Relaxed structures: In5NP2As2

Films of In5NP2As2 with (010) faces were cut to different thicknesses. Each has the bulk's composition, and bare surfaces. Indices refer to the conventional cell of the ordered crystal (Cm). The in-plane lattice was held at the bulk's, and all atoms relaxed.

In5NP2As2 (Cm), relaxed in PBEsol:
{"group": "Cm", "cell": {"a": 13.527, "b": 4.092, "c": 10.027, "beta": 120.09}, "sites": [["As", "2a", 0.106, 0.5, 0.6686], ["As", "2a", 0.2886, 0.5, 0.4286], ["In", "2a", 0.0286, 0, 0.0061], ["In", "2a", 0.0852, 0.5, 0.3949], ["In", "2a", 0.2133, 0, 0.8411], ["In", "2a", 0.2797, 0.5, 0.1605], ["In", "2a", 0.3934, 0, 0.6011], ["N", "2a", 0.2042, 0, 0.0522], ["P", "2a", 0.4114, 0, 0.8642], ["P", "2a", 0.4895, 0.5, 0.2327]]}

The (010) surface of In5NP2As2 (Cm), 4.1 Å film, relaxed in r2SCAN:
20
Lattice="12.1996 -0.0028 0 -2.6901 9.7021 0 0 0 15.047" pbc="T T F"
As 8.148 1.369 5.836
As 9.91 5.375 5.76
P -0.863 9.303 6.333
P 4.001 6.999 6.413
In 9.975 2.991 6.818
In 5.842 8.685 6.839
In -0.704 6.919 7.16
In 7.981 6.068 7.367
N 2.951 3.28 7.523
N 7.706 8.129 7.524
In 9.143 9.631 7.477
In 4.388 4.782 7.57
In 3.226 1.218 7.68
In 6.741 2.067 7.887
In 1.087 3.836 8.208
In 2.531 7.843 8.229
P 11.446 2.147 8.634
P 6.582 4.451 8.714
As 0.703 6.221 9.211
As 5.155 0.526 9.287

The (010) surface of In5NP2As2 (Cm), 4.1 Å film, relaxed in PBEsol:
20
Lattice="12.1457 -0.0024 0 -2.6779 9.663 0 0 0 15.047" pbc="T T F"
As 8.133 1.364 5.819
As 9.87 5.354 5.782
P -0.867 9.259 6.325
P 3.989 6.967 6.38
In 9.932 2.979 6.856
In 5.811 8.653 6.851
In -0.704 6.895 7.194
In 7.942 6.043 7.382
N 2.929 3.27 7.484
In 9.102 9.596 7.488
In 4.368 4.766 7.559
N 7.663 8.1 7.563
In 3.208 1.213 7.665
In 6.708 2.063 7.853
In 1.077 3.822 8.196
In 2.521 7.811 8.191
P 11.401 2.135 8.667
P 6.545 4.426 8.722
As 0.721 6.197 9.228
As 5.137 0.524 9.265

The (010) surface of In5NP2As2 (Cm), 6.1 Å film, relaxed in r2SCAN:
30
Lattice="12.1996 -0.0028 0 -2.6901 9.7021 0 0 0 17.0939" pbc="T T F"
As 8.23 1.256 6.127
As 9.316 5.501 6.111
P 4.248 7.132 6.249
P -1.541 9.397 6.239
In 9.982 3.061 6.748
In -0.884 7.028 6.728
In 3.038 1.27 6.823
N 2.85 3.343 6.794
In 4.441 4.689 6.843
In 6.255 8.558 6.905
As 4.909 0.443 8.547
In 7.15 1.821 8.547
P -0.548 2.379 8.547
In 1.625 3.755 8.547
P 6.325 4.266 8.547
In 8.248 6.008 8.547
As 0.877 6.282 8.547
In 3.128 7.658 8.547
N 7.641 8.159 8.547
In 9.405 9.53 8.547
In 6.255 8.558 10.189
In 3.038 1.27 10.271
In 9.982 3.061 10.346
N 2.85 3.343 10.3
In 4.441 4.689 10.251
In -0.884 7.028 10.366
P 4.248 7.132 10.845
P -1.541 9.397 10.855
As 8.23 1.256 10.967
As 9.316 5.501 10.983

The (010) surface of In5NP2As2 (Cm), 6.1 Å film, relaxed in PBEsol:
30
Lattice="12.1457 -0.0024 0 -2.6779 9.663 0 0 0 17.0939" pbc="T T F"
As 8.181 1.248 6.125
As 9.262 5.48 6.113
P 4.229 7.107 6.245
P -1.546 9.361 6.239
In 3.018 1.263 6.842
In 9.929 3.049 6.769
N 2.824 3.335 6.778
In -0.887 7 6.751
In 4.421 4.671 6.861
In 6.229 8.523 6.918
As 4.899 0.441 8.547
In 7.14 1.813 8.547
P -0.542 2.359 8.547
In 1.619 3.738 8.547
P 6.309 4.25 8.547
In 8.227 5.984 8.547
As 0.891 6.264 8.547
In 3.148 7.626 8.547
N 7.617 8.125 8.547
In 9.376 9.483 8.547
In 4.421 4.671 10.233
In 6.229 8.523 10.176
In 3.018 1.263 10.252
In 9.929 3.049 10.325
N 2.824 3.335 10.316
In -0.887 7 10.343
P 4.229 7.107 10.849
P -1.546 9.361 10.855
As 8.181 1.248 10.969
As 9.262 5.48 10.981

The (010) surface of In5NP2As2 (Cm), 8.2 Å film, relaxed in r2SCAN:
40
Lattice="12.1996 -0.0028 0 -2.6901 9.7021 0 0 0 19.1409" pbc="T T F"
As 8.315 1.308 6.098
As 9.303 5.444 6.117
P 4.236 7.173 6.158
P -1.549 9.332 6.168
In -0.921 6.978 6.81
In 2.935 1.261 6.872
In 10.028 3.075 6.941
N 2.834 3.343 6.923
In 4.346 4.778 6.947
In 6.152 8.611 7.038
In 7.003 1.975 8.304
In 2.945 7.742 8.299
In 9.37 9.472 8.419
As 4.834 0.529 8.499
In 8.154 6.037 8.456
P 6.184 4.364 8.635
As 0.842 6.219 8.567
N 7.583 8.175 8.59
P -0.503 2.32 8.671
In 1.659 3.709 8.651
P 4.252 7.17 10.47
In 6.414 8.559 10.49
P -1.261 9.216 10.506
As 8.287 1.367 10.574
N 2.828 3.325 10.551
As 9.589 5.378 10.642
In 3.399 1.187 10.685
In 4.616 4.623 10.722
In 10.39 2.889 10.842
In -0.442 6.827 10.837
In 1.397 3.761 12.103
In 2.583 7.927 12.2
N 7.589 8.192 12.218
In 9.101 9.627 12.194
In 6.524 2.126 12.331
In 7.69 6.111 12.268
As 4.549 0.594 13.024
P -0.519 2.324 12.983
P 5.896 4.479 12.973
As 0.87 6.16 13.043

The (010) surface of In5NP2As2 (Cm), 8.2 Å film, relaxed in PBEsol:
40
Lattice="12.1457 -0.0024 0 -2.6779 9.663 0 0 0 19.1409" pbc="T T F"
As 8.285 1.301 6.091
As 9.252 5.417 6.127
P 4.217 7.147 6.154
P -1.553 9.292 6.174
In -0.928 6.95 6.846
In 2.911 1.255 6.895
N 2.806 3.338 6.909
In 9.983 3.062 6.974
In 4.325 4.765 6.971
In 6.119 8.576 7.059
In 6.984 1.974 8.291
In 2.943 7.71 8.296
In 9.333 9.426 8.424
As 4.823 0.53 8.498
In 8.125 6.013 8.467
P 6.163 4.349 8.644
As 0.842 6.198 8.587
N 7.552 8.14 8.599
P -0.494 2.301 8.688
In 1.652 3.693 8.654
N 2.818 3.31 10.542
P 4.24 7.131 10.453
In 6.386 8.523 10.487
P -1.249 9.182 10.497
As 8.254 1.365 10.554
As 9.556 5.36 10.643
In 3.392 1.182 10.674
In 4.599 4.596 10.717
In 10.355 2.877 10.845
In -0.428 6.807 10.85
In 1.385 3.745 12.082
In 7.645 6.086 12.246
In 2.571 7.895 12.166
N 7.54 8.168 12.232
In 9.059 9.595 12.17
In 6.484 2.117 12.295
As 4.518 0.587 13.014
P -0.517 2.317 12.987
P 5.859 4.459 12.966
As 0.873 6.133 13.049
